W4STe7 (P3m1)

W4STe7 was modelled from Mo4STe7 (P3m1; itself made from MoTe2 by substitution) by replacing Mo by W.

How was it computed?
VASP relaxed the cell in rev-vdW-DF2, with PBE PAW potentials (S, Te, W_sv), a 450 eV cutoff, Gaussian smearing of 0.1 eV.

Computing times, on virtual CPUs of a shared server
Method | k-points | One run
rev-vdW-DF2 (VASP) | 10×10×1 | 2.7 min on 8 CPUs
MS2 (VASP) | 10×10×1 | 28 min on 1 CPU
One run is the wall time to compute the 12-atom cell from scratch, at fixed geometry with those k-points, plus any analysis of its bands, orbitals and charges, which differs between methods.

Spin-orbit coupling is left out of the properties listed below, though the crystal holds Te and W. The formation energy's elemental references include the S8 molecule.

What does the calculation predict?
Band gap (eV): rev-vdW-DF2 gives 0.13
Formation energy (eV/atom): rev-vdW-DF2 gives −0.134
Volume per atom (Å³): rev-vdW-DF2 gives 24.39

Where are the atoms?
The crystal is trigonal (P3m1). Its primitive cell in extended XYZ format, in Å:
12
Lattice="1.7429 3.0188 0 -3.4858 0 0 0 0 27.8179" pbc="T T T"
S 0 2.013 26.065
W 0 2.013 3.288
W -1.743 1.006 10.385
W 0 2.013 17.484
W -1.743 1.006 24.624
Te 0 2.013 8.54
Te -1.743 1.006 1.444
Te -1.743 1.006 5.129
Te 0 2.013 12.226
Te 0 2.013 22.759
Te -1.743 1.006 15.639
Te -1.743 1.006 19.324